Relaxed structures: Na2BiSbTe4

One point defect at a time was put into Na2BiSbTe4: Te vacancy (next to 2 Bi, 3 Na and 1 Sb); Bi vacancy; Sb-on-Bi antisite. The perfect cell has 32 atoms. Its lattice was held, and the atoms relaxed.

Na2BiSbTe4 (P2/m), relaxed in r2SCAN (our DFT code):
{"group": "P2/m", "cell": {"a": 7.696, "b": 4.447, "c": 8.001, "beta": 108.71}, "sites": [["Bi", "1f", 0, 0.5, 0.5], ["Na", "1a", 0, 0, 0], ["Na", "1e", 0.5, 0.5, 0], ["Sb", "1g", 0.5, 0, 0.5], ["Te", "2m", 0.2504, 0, 0.7363], ["Te", "2n", 0.2606, 0.5, 0.2667]]}

Na2BiSbTe4 (P2/m), relaxed in PBEsol (our DFT code):
{"group": "P2/m", "cell": {"a": 7.611, "b": 4.401, "c": 7.936, "beta": 108.68}, "sites": [["Bi", "1f", 0, 0.5, 0.5], ["Na", "1a", 0, 0, 0], ["Na", "1e", 0.5, 0.5, 0], ["Sb", "1g", 0.5, 0, 0.5], ["Te", "2m", 0.2509, 0, 0.7364], ["Te", "2n", 0.2613, 0.5, 0.2669]]}

Na2BiSbTe4 (P2/m), relaxed in LDA (CP2K):
{"group": "P2/m", "cell": {"a": 7.588, "b": 4.387, "c": 7.793, "beta": 108.97}, "sites": [["Bi", "1f", 0, 0.5, 0.5], ["Na", "1a", 0, 0, 0], ["Na", "1e", 0.5, 0.5, 0], ["Sb", "1g", 0.5, 0, 0.5], ["Te", "2m", 0.2517, 0, 0.7408], ["Te", "2n", 0.2589, 0.5, 0.262]]}

A neutral Te vacancy (next to 2 Bi, 3 Na and 1 Sb) in Na2BiSbTe4 (P2/m), 32-atom cell, relaxed in r2SCAN (our DFT code):
31
Lattice="5.1284 0 7.579 -7.6959 8.8937 -0.0012 -7.6959 -8.8937 -0.0012" pbc="T T T"
Na -3.811 -2.322 0.038
Na -3.811 2.322 0.038
Na -7.836 0 0.136
Te -2.611 0 1.916
Te -6.344 -6.706 1.998
Te -6.372 -2.22 2.001
Te -10.286 0 2.02
Te -6.372 2.22 2.001
Te -6.344 6.706 1.998
Te -2.544 -4.417 2.066
Te -2.544 4.417 2.066
Bi -1.167 -2.159 3.714
Sb -5.156 0 3.714
Bi -1.167 2.159 3.714
Bi -9.026 -2.159 3.779
Bi -9.026 2.159 3.779
Sb -5.086 -4.42 3.894
Sb 2.039 0 3.873
Sb -5.086 4.42 3.894
Te -3.84 -2.2 5.527
Te -3.84 2.2 5.527
Te -3.925 -6.658 5.568
Te -7.637 -4.505 5.575
Te -7.625 0 5.582
Te -7.637 4.505 5.575
Te -3.925 6.658 5.568
Na -2.599 -4.448 7.527
Na -6.347 -2.233 7.542
Na -10.26 0 7.527
Na -6.347 2.233 7.542
Na -2.599 4.448 7.527

A neutral Te vacancy (next to 2 Bi, 3 Na and 1 Sb) in Na2BiSbTe4 (P2/m), 32-atom cell, relaxed in PBEsol (our DFT code):
31
Lattice="5.0696 0 7.5177 -7.6105 8.8016 0.0008 -7.6105 -8.8016 0.0008" pbc="T T T"
Na -3.802 -2.277 0.025
Na -3.802 2.277 0.025
Na -7.809 0 0.141
Te -2.583 0 1.902
Te -6.252 -6.588 1.963
Te -6.326 -2.207 1.995
Te -6.326 2.207 1.995
Te -6.252 6.588 1.963
Te -2.523 -4.349 2.069
Te -10.289 0 2.091
Te -2.523 4.349 2.069
Bi -1.131 -2.048 3.735
Sb -5.084 0 3.724
Bi -1.131 2.048 3.735
Sb -5.043 -4.377 3.787
Bi -8.917 -2.176 3.784
Sb 2.207 0 3.801
Bi -8.917 2.176 3.784
Sb -5.043 4.377 3.787
Te -3.916 -6.626 5.505
Te -7.574 -4.467 5.522
Te -3.779 -2.153 5.466
Te -3.779 2.153 5.466
Te -7.574 4.467 5.522
Te -3.916 6.626 5.505
Te -7.522 0 5.55
Na -2.574 -4.411 7.462
Na -6.254 -2.251 7.487
Na -10.133 0 7.479
Na -6.254 2.251 7.487
Na -2.574 4.411 7.462

A neutral Bi vacancy in Na2BiSbTe4 (P2/m), 32-atom cell, relaxed in r2SCAN (our DFT code):
{"group": "C2/m", "cell": {"a": 15.392, "b": 17.787, "c": 9.151, "beta": 124.09}, "sites": [["Bi", "2c", 0, 0, 0.5], ["Bi", "4h", 0, 0.2544, 0.5], ["Na", "2a", 0, 0, 0], ["Na", "2b", 0, 0.5, 0], ["Na", "4g", 0, 0.2548, 0], ["Na", "8j", 0.247, 0.3771, 0.9995], ["Sb", "8j", 0.2439, 0.3773, 0.5013], ["Te", "4i", 0.2492, 0, 0.7353], ["Te", "4i", 0.2498, 0.5, 0.7218], ["Te", "8j", 0.0034, 0.126, 0.2634], ["Te", "8j", 0.014, 0.3752, 0.2691], ["Te", "8j", 0.2455, 0.2578, 0.7363]]}

A neutral Bi vacancy in Na2BiSbTe4 (P2/m), 32-atom cell, relaxed in PBEsol (our DFT code):
{"group": "C2/m", "cell": {"a": 15.221, "b": 17.603, "c": 9.067, "beta": 123.99}, "sites": [["Bi", "2c", 0, 0, 0.5], ["Bi", "4h", 0, 0.2548, 0.5], ["Na", "2a", 0, 0, 0], ["Na", "2b", 0, 0.5, 0], ["Na", "4g", 0, 0.2639, 0], ["Na", "8j", 0.2487, 0.3759, 0.9989], ["Sb", "8j", 0.2463, 0.3773, 0.5018], ["Te", "4i", 0.2489, 0, 0.7328], ["Te", "4i", 0.2492, 0, 0.272], ["Te", "8j", 0.0069, 0.1273, 0.2652], ["Te", "8j", 0.0106, 0.3838, 0.2791], ["Te", "8j", 0.2468, 0.2542, 0.7338]]}

A neutral Bi vacancy in Na2BiSbTe4 (P2/m), 32-atom cell, relaxed in LDA (CP2K):
{"group": "C2/m", "cell": {"a": 15.175, "b": 17.546, "c": 8.937, "beta": 124.45}, "sites": [["Bi", "2c", 0, 0, 0.5], ["Bi", "4h", 0, 0.2541, 0.5], ["Na", "2a", 0, 0, 0], ["Na", "2b", 0, 0.5, 0], ["Na", "4g", 0, 0.2675, 0], ["Na", "8j", 0.2496, 0.3748, 0.0001], ["Sb", "8j", 0.2468, 0.3777, 0.5029], ["Te", "4i", 0.2468, 0, 0.2632], ["Te", "4i", 0.2496, 0, 0.7379], ["Te", "8j", 0.0058, 0.1279, 0.2611], ["Te", "8j", 0.0071, 0.3881, 0.2806], ["Te", "8j", 0.2484, 0.2534, 0.7383]]}

A neutral Sb-on-Bi antisite in Na2BiSbTe4 (P2/m), 32-atom cell, relaxed in r2SCAN (our DFT code):
{"group": "C2/m", "cell": {"a": 15.392, "b": 17.787, "c": 9.151, "beta": 124.09}, "sites": [["Bi", "2c", 0, 0, 0.5], ["Bi", "4h", 0, 0.2504, 0.5], ["Na", "2a", 0, 0, 0], ["Na", "2b", 0, 0.5, 0], ["Na", "4g", 0, 0.2513, 0], ["Na", "8j", 0.2494, 0.1252, 0.9993], ["Sb", "2d", 0, 0.5, 0.5], ["Sb", "8j", 0.2493, 0.3754, 0.5004], ["Te", "4i", 0.243, 0.5, 0.7305], ["Te", "4i", 0.2471, 0, 0.733], ["Te", "8j", 0.0064, 0.3772, 0.267], ["Te", "8j", 0.0074, 0.1251, 0.2635], ["Te", "8j", 0.2472, 0.2498, 0.7334]]}

A neutral Sb-on-Bi antisite in Na2BiSbTe4 (P2/m), 32-atom cell, relaxed in PBEsol (our DFT code):
{"group": "C2/m", "cell": {"a": 15.221, "b": 17.603, "c": 9.067, "beta": 123.99}, "sites": [["Bi", "2c", 0, 0, 0.5], ["Bi", "4h", 0, 0.2504, 0.5], ["Na", "2a", 0, 0, 0], ["Na", "2b", 0, 0.5, 0], ["Na", "4g", 0, 0.2518, 0], ["Na", "8j", 0.2492, 0.1253, 0.9992], ["Sb", "2d", 0, 0.5, 0.5], ["Sb", "8j", 0.2492, 0.3754, 0.5003], ["Te", "4i", 0.2428, 0.5, 0.7302], ["Te", "4i", 0.2473, 0, 0.7328], ["Te", "8j", 0.0065, 0.3774, 0.2672], ["Te", "8j", 0.0078, 0.1251, 0.2636], ["Te", "8j", 0.2473, 0.2497, 0.7329]]}

A neutral Sb-on-Bi antisite in Na2BiSbTe4 (P2/m), 32-atom cell, relaxed in LDA (CP2K):
{"group": "C2/m", "cell": {"a": 15.175, "b": 17.546, "c": 8.937, "beta": 124.45}, "sites": [["Bi", "2c", 0, 0, 0.5], ["Bi", "4h", 0, 0.2503, 0.5], ["Na", "2a", 0, 0, 0], ["Na", "2b", 0, 0.5, 0], ["Na", "4g", 0, 0.2513, 0], ["Na", "8j", 0.2497, 0.1251, 0.9993], ["Sb", "2d", 0, 0.5, 0.5], ["Sb", "8j", 0.2495, 0.3753, 0.5005], ["Te", "4i", 0.2447, 0.5, 0.7355], ["Te", "4i", 0.2485, 0, 0.7375], ["Te", "8j", 0.0049, 0.3771, 0.2623], ["Te", "8j", 0.0057, 0.1251, 0.259], ["Te", "8j", 0.2486, 0.2498, 0.7379]]}
